Relaxed structures: NaBaAgSnS4

Hydrostatic pressure was applied to NaBaAgSnS4. The atoms and the lattice relaxed at each pressure.

NaBaAgSnS4 (I-4), relaxed in r2SCAN+D3(BJ) (GPAW):
{"group": "I-4", "cell": {"a": 7.093, "c": 8.062}, "sites": [["Ag", "2b", 0, 0, 0.5], ["Ba", "2d", 0, 0.5, 0.75], ["Na", "2a", 0, 0, 0], ["S", "8g", 0.1903, 0.7046, 0.4164], ["Sn", "2c", 0, 0.5, 0.25]]}

NaBaAgSnS4 (I-4), at 1 GPa, relaxed in r2SCAN (our DFT code):
{"group": "I-4", "cell": {"a": 7.084, "c": 8.04}, "sites": [["Ag", "2b", 0, 0, 0.5], ["Ba", "2d", 0, 0.5, 0.75], ["Na", "2a", 0, 0, 0], ["S", "8g", 0.1908, 0.705, 0.417], ["Sn", "2c", 0, 0.5, 0.25]]}

NaBaAgSnS4 (I-4), at 1 GPa, relaxed in PBEsol (our DFT code):
{"group": "I-4", "cell": {"a": 7.024, "c": 7.885}, "sites": [["Ag", "2b", 0, 0, 0.5], ["Ba", "2d", 0, 0.5, 0.75], ["Na", "2a", 0, 0, 0], ["S", "8g", 0.1906, 0.7097, 0.4199], ["Sn", "2c", 0, 0.5, 0.25]]}

NaBaAgSnS4 (I-4), at 1 GPa, relaxed in r2SCAN+D3(BJ) (GPAW):
{"group": "I-4", "cell": {"a": 7.058, "c": 7.955}, "sites": [["Ag", "2b", 0, 0, 0.5], ["Ba", "2d", 0, 0.5, 0.75], ["Na", "2a", 0, 0, 0], ["S", "8g", 0.1919, 0.7052, 0.417], ["Sn", "2c", 0, 0.5, 0.25]]}

NaBaAgSnS4 (I-4), at 2 GPa, relaxed in r2SCAN (our DFT code):
{"group": "I-4", "cell": {"a": 7.05, "c": 7.938}, "sites": [["Ag", "2b", 0, 0, 0.5], ["Ba", "2d", 0, 0.5, 0.75], ["Na", "2a", 0, 0, 0], ["S", "8g", 0.1924, 0.7057, 0.4176], ["Sn", "2c", 0, 0.5, 0.25]]}

NaBaAgSnS4 (I-4), at 2 GPa, relaxed in PBEsol (our DFT code):
{"group": "I-4", "cell": {"a": 6.992, "c": 7.782}, "sites": [["Ag", "2b", 0, 0, 0.5], ["Ba", "2d", 0, 0.5, 0.75], ["Na", "2a", 0, 0, 0], ["S", "8g", 0.1924, 0.7103, 0.4204], ["Sn", "2c", 0, 0.5, 0.25]]}

NaBaAgSnS4 (I-4), at 2 GPa, relaxed in r2SCAN+D3(BJ) (GPAW):
{"group": "I-4", "cell": {"a": 7.026, "c": 7.859}, "sites": [["Ag", "2b", 0, 0, 0.5], ["Ba", "2d", 0, 0.5, 0.75], ["Na", "2a", 0, 0, 0], ["S", "8g", 0.1934, 0.7058, 0.4174], ["Sn", "2c", 0, 0.5, 0.25]]}

NaBaAgSnS4 (I-4), at 3 GPa, relaxed in r2SCAN (our DFT code):
{"group": "I-4", "cell": {"a": 7.02, "c": 7.846}, "sites": [["Ag", "2b", 0, 0, 0.5], ["Ba", "2d", 0, 0.5, 0.75], ["Na", "2a", 0, 0, 0], ["S", "8g", 0.1938, 0.7063, 0.418], ["Sn", "2c", 0, 0.5, 0.25]]}

NaBaAgSnS4 (I-4), at 3 GPa, relaxed in PBEsol (our DFT code):
{"group": "I-4", "cell": {"a": 6.963, "c": 7.688}, "sites": [["Ag", "2b", 0, 0, 0.5], ["Ba", "2d", 0, 0.5, 0.75], ["Na", "2a", 0, 0, 0], ["S", "8g", 0.194, 0.7109, 0.4208], ["Sn", "2c", 0, 0.5, 0.25]]}

NaBaAgSnS4 (I-4), at 3 GPa, relaxed in r2SCAN+D3(BJ) (GPAW):
{"group": "I-4", "cell": {"a": 6.996, "c": 7.772}, "sites": [["Ag", "2b", 0, 0, 0.5], ["Ba", "2d", 0, 0.5, 0.75], ["Na", "2a", 0, 0, 0], ["S", "8g", 0.1948, 0.7064, 0.4178], ["Sn", "2c", 0, 0.5, 0.25]]}
